Relaxed structures: WAl5

In WAl5, one W atom in 8 was replaced by Rh, Ba or Lu. All runs used one cell of 48 atoms, in which the atoms and the lattice relaxed.

WAl5 (P6322), relaxed in vdW-DF3-opt2 (Quantum ESPRESSO):
{"group": "P6_322", "cell": {"a": 4.911, "c": 8.886}, "sites": [["Al", "2b", 0, 0, 0.25], ["Al", "2d", "1/3", "2/3", 0.75], ["Al", "6g", 0, 0.3384, 0.5], ["W", "2c", "1/3", "2/3", 0.25]]}

Rh substituting for W in WAl5 (P6322), 1 in 8, relaxed in r2SCAN (our DFT code):
{"group": "P312", "cell": {"a": 9.725, "c": 8.831}, "sites": [["Al", "1b", 0, 0, 0.5], ["Al", "1c", "1/3", "2/3", 0], ["Al", "1e", "2/3", "1/3", 0], ["Al", "1f", "2/3", "1/3", 0.5], ["Al", "3j", 0.1669, 0.3339, 0], ["Al", "3j", 0.333, 0.1665, 0], ["Al", "3k", 0.1656, 0.3311, 0.5], ["Al", "3k", 0.5013, 0.0026, 0.5], ["Al", "6l", 0.1674, 0.0034, 0.7499], ["Al", "6l", 0.1676, 0.5045, 0.7499], ["Al", "6l", 0.3365, 0.0017, 0.2506], ["Al", "6l", 0.4976, 0.1645, 0.7498], ["Rh", "1d", "1/3", "2/3", 0.5], ["W", "1a", 0, 0, 0], ["W", "3j", 0.5013, 0.0026, 0], ["W", "3k", 0.3317, 0.1658, 0.5]]}

Rh substituting for W in WAl5 (P6322), 1 in 8, relaxed in PBEsol (our DFT code):
{"group": "P312", "cell": {"a": 9.739, "c": 8.828}, "sites": [["Al", "1a", 0, 0, 0], ["Al", "1b", 0, 0, 0.5], ["Al", "1d", "1/3", "2/3", 0.5], ["Al", "1e", "2/3", "1/3", 0], ["Al", "3j", 0.1668, 0.3336, 0], ["Al", "3j", 0.5003, 0.0005, 0], ["Al", "3k", 0.0025, 0.5013, 0.5], ["Al", "3k", 0.3305, 0.1653, 0.5], ["Al", "6l", 0.0003, 0.1695, 0.7498], ["Al", "6l", 0.1701, 0.4992, 0.7501], ["Al", "6l", 0.3314, 0.0018, 0.2506], ["Al", "6l", 0.5008, 0.1713, 0.7498], ["Rh", "1f", "2/3", "1/3", 0.5], ["W", "1c", "1/3", "2/3", 0], ["W", "3j", 0.3307, 0.1653, 0], ["W", "3k", 0.1675, 0.3351, 0.5]]}

Rh substituting for W in WAl5 (P6322), 1 in 8, relaxed in HSE06 (our DFT code):
{"group": "P312", "cell": {"a": 9.748, "c": 8.827}, "sites": [["Al", "1a", 0, 0, 0], ["Al", "1d", "1/3", "2/3", 0.5], ["Al", "1e", "2/3", "1/3", 0], ["Al", "1f", "2/3", "1/3", 0.5], ["Al", "3j", 0.1652, 0.3304, 0], ["Al", "3j", 0.5014, 0.0029, 0], ["Al", "3k", 0.1669, 0.3338, 0.5], ["Al", "3k", 0.3332, 0.1666, 0.5], ["Al", "6l", 0.1676, 0.5051, 0.25], ["Al", "6l", 0.1677, 0.0048, 0.2499], ["Al", "6l", 0.3374, 0.0017, 0.751], ["Al", "6l", 0.4971, 0.1641, 0.2496], ["Rh", "1c", "1/3", "2/3", 0], ["W", "1b", 0, 0, 0.5], ["W", "3j", 0.3313, 0.1656, 0], ["W", "3k", 0.5017, 0.0033, 0.5]]}

Ba substituting for W in WAl5 (P6322), 1 in 8, relaxed in r2SCAN (our DFT code):
{"group": "P312", "cell": {"a": 9.86, "c": 8.997}, "sites": [["Al", "1b", 0, 0, 0.5], ["Al", "1c", "1/3", "2/3", 0], ["Al", "1d", "1/3", "2/3", 0.5], ["Al", "1e", "2/3", "1/3", 0], ["Al", "3j", 0.1776, 0.3551, 0], ["Al", "3j", 0.3574, 0.1787, 0], ["Al", "3k", 0.0005, 0.5002, 0.5], ["Al", "3k", 0.3393, 0.1697, 0.5], ["Al", "6l", 0.0023, 0.3212, 0.7546], ["Al", "6l", 0.0045, 0.1786, 0.2647], ["Al", "6l", 0.1634, 0.5065, 0.2535], ["Al", "6l", 0.5111, 0.164, 0.2537], ["Ba", "1a", 0, 0, 0], ["W", "1f", "2/3", "1/3", 0.5], ["W", "3j", 0.5003, 0.0006, 0], ["W", "3k", 0.1712, 0.3423, 0.5]]}

Ba substituting for W in WAl5 (P6322), 1 in 8, relaxed in PBEsol (our DFT code):
{"group": "P312", "cell": {"a": 9.867, "c": 8.998}, "sites": [["Al", "1b", 0, 0, 0.5], ["Al", "1c", "1/3", "2/3", 0], ["Al", "1e", "2/3", "1/3", 0], ["Al", "1f", "2/3", "1/3", 0.5], ["Al", "3j", 0.1636, 0.3272, 0], ["Al", "3j", 0.3339, 0.167, 0], ["Al", "3k", 0.155, 0.3099, 0.5], ["Al", "3k", 0.5107, 0.0213, 0.5], ["Al", "6l", 0.0115, 0.3475, 0.2543], ["Al", "6l", 0.1554, 0.4933, 0.7649], ["Al", "6l", 0.1694, 0.0142, 0.7536], ["Al", "6l", 0.4963, 0.1724, 0.7534], ["Ba", "1d", "1/3", "2/3", 0.5], ["W", "1a", 0, 0, 0], ["W", "3j", 0.5045, 0.0091, 0], ["W", "3k", 0.3327, 0.1663, 0.5]]}

Ba substituting for W in WAl5 (P6322), 1 in 8, relaxed in vdW-DF3-opt2 (Quantum ESPRESSO):
{"group": "P312", "cell": {"a": 9.956, "c": 9.054}, "sites": [["Al", "1a", 0, 0, 0], ["Al", "1b", 0, 0, 0.5], ["Al", "1d", "1/3", "2/3", 0.5], ["Al", "1e", "2/3", "1/3", 0], ["Al", "3j", 0.0068, 0.5034, 0], ["Al", "3j", 0.1661, 0.3323, 0], ["Al", "3k", 0.0245, 0.5123, 0.5], ["Al", "3k", 0.3111, 0.1556, 0.5], ["Al", "6l", 0.0101, 0.1704, 0.7535], ["Al", "6l", 0.1796, 0.4967, 0.7538], ["Al", "6l", 0.3458, 0.0153, 0.2547], ["Al", "6l", 0.4875, 0.1586, 0.7652], ["Ba", "1f", "2/3", "1/3", 0.5], ["W", "1c", "1/3", "2/3", 0], ["W", "3j", 0.3236, 0.1618, 0], ["W", "3k", 0.167, 0.3339, 0.5]]}

Ba substituting for W in WAl5 (P6322), 1 in 8, relaxed in HSE06 (our DFT code):
{"group": "P312", "cell": {"a": 9.895, "c": 8.998}, "sites": [["Al", "1b", 0, 0, 0.5], ["Al", "1c", "1/3", "2/3", 0], ["Al", "1d", "1/3", "2/3", 0.5], ["Al", "1e", "2/3", "1/3", 0], ["Al", "3j", 0.1776, 0.3551, 0], ["Al", "3j", 0.3586, 0.1793, 0], ["Al", "3k", 0.0012, 0.5006, 0.5], ["Al", "3k", 0.3395, 0.1697, 0.5], ["Al", "6l", 0.0029, 0.32, 0.7554], ["Al", "6l", 0.0057, 0.1789, 0.265], ["Al", "6l", 0.1628, 0.5065, 0.2534], ["Al", "6l", 0.5125, 0.1633, 0.2537], ["Ba", "1a", 0, 0, 0], ["W", "1f", "2/3", "1/3", 0.5], ["W", "3j", 0.5007, 0.0013, 0], ["W", "3k", 0.1717, 0.3434, 0.5]]}

Lu substituting for W in WAl5 (P6322), 1 in 8, relaxed in r2SCAN (our DFT code):
{"group": "P312", "cell": {"a": 9.797, "c": 8.906}, "sites": [["Al", "1a", 0, 0, 0], ["Al", "1d", "1/3", "2/3", 0.5], ["Al", "1e", "2/3", "1/3", 0], ["Al", "1f", "2/3", "1/3", 0.5], ["Al", "3j", 0.1619, 0.3239, 0], ["Al", "3j", 0.5041, 0.0082, 0], ["Al", "3k", 0.1661, 0.3323, 0.5], ["Al", "3k", 0.3332, 0.1666, 0.5], ["Al", "6l", 0.0062, 0.3409, 0.7529], ["Al", "6l", 0.1608, 0.4978, 0.2548], ["Al", "6l", 0.168, 0.0066, 0.252], ["Al", "6l", 0.4976, 0.1688, 0.2514], ["Lu", "1c", "1/3", "2/3", 0], ["W", "1b", 0, 0, 0.5], ["W", "3j", 0.3326, 0.1663, 0], ["W", "3k", 0.5018, 0.0037, 0.5]]}

Lu substituting for W in WAl5 (P6322), 1 in 8, relaxed in PBEsol (our DFT code):
{"group": "P312", "cell": {"a": 9.808, "c": 8.905}, "sites": [["Al", "1a", 0, 0, 0], ["Al", "1d", "1/3", "2/3", 0.5], ["Al", "1e", "2/3", "1/3", 0], ["Al", "1f", "2/3", "1/3", 0.5], ["Al", "3j", 0.1621, 0.3241, 0], ["Al", "3j", 0.504, 0.008, 0], ["Al", "3k", 0.1661, 0.3323, 0.5], ["Al", "3k", 0.3334, 0.1667, 0.5], ["Al", "6l", 0.0055, 0.3406, 0.7526], ["Al", "6l", 0.161, 0.4982, 0.2548], ["Al", "6l", 0.1681, 0.0071, 0.252], ["Al", "6l", 0.4972, 0.1682, 0.2513], ["Lu", "1c", "1/3", "2/3", 0], ["W", "1b", 0, 0, 0.5], ["W", "3j", 0.3326, 0.1663, 0], ["W", "3k", 0.5018, 0.0036, 0.5]]}

Lu substituting for W in WAl5 (P6322), 1 in 8, relaxed in HSE06 (our DFT code):
{"group": "P312", "cell": {"a": 9.826, "c": 8.909}, "sites": [["Al", "1b", 0, 0, 0.5], ["Al", "1c", "1/3", "2/3", 0], ["Al", "1e", "2/3", "1/3", 0], ["Al", "1f", "2/3", "1/3", 0.5], ["Al", "3j", 0.1661, 0.3323, 0], ["Al", "3j", 0.3334, 0.1667, 0], ["Al", "3k", 0.1616, 0.3232, 0.5], ["Al", "3k", 0.5042, 0.0083, 0.5], ["Al", "6l", 0.0066, 0.3416, 0.2533], ["Al", "6l", 0.1602, 0.498, 0.7551], ["Al", "6l", 0.1683, 0.0075, 0.7522], ["Al", "6l", 0.4971, 0.1686, 0.7513], ["Lu", "1d", "1/3", "2/3", 0.5], ["W", "1a", 0, 0, 0], ["W", "3j", 0.5021, 0.0043, 0], ["W", "3k", 0.3323, 0.1661, 0.5]]}
